Relaxed structures: Sb2OTe2

Sheets with different numbers of (100) layers were taken from layered Sb2OTe2, stacked as in the bulk. Indices refer to the conventional cell of the ordered crystal (C2/m). Each sheet stands free in vacuum, and its atoms and in-plane lattice relaxed.

A sheet of Sb2OTe2 (C2/m), 1 layer, relaxed in PBE+D3(BJ) (VASP):
10
Lattice="4.2602 0 0 0 11.0625 0 0 0 17.3351" pbc="T T F"
Te 0 1.662 6.577
Sb 2.13 3.78 7.114
Te 0 6.091 7.47
Sb 2.13 9.036 8.186
O 0 9.587 8.487
O 2.13 10.967 8.848
Sb 0 0.456 9.149
Te 2.13 3.401 9.866
Sb 0 5.712 10.221
Te 2.13 7.831 10.758

A sheet of Sb2OTe2 (C2/m), 2 layers, relaxed in PBE+D3(BJ) (VASP):
20
Lattice="4.2393 0 0 0 11.0389 0 0 0 22.9925" pbc="T T F"
Te 0 1.608 6.512
Sb 2.12 3.714 7.053
Te 0 6.013 7.455
Sb 2.12 8.943 8.176
O 0 9.492 8.527
O 2.12 10.907 8.725
Sb 0 0.412 9.106
Te 2.12 3.323 9.834
Sb 0 5.621 10.224
Te 2.12 7.729 10.766
Te 2.12 0.176 12.227
Sb 0 2.284 12.769
Te 2.12 4.582 13.158
Sb 0 7.493 13.886
O 2.12 8.037 14.267
O 0 9.451 14.466
Sb 2.12 10 14.817
Te 0 1.891 15.537
Sb 2.12 4.19 15.939
Te 0 6.296 16.48
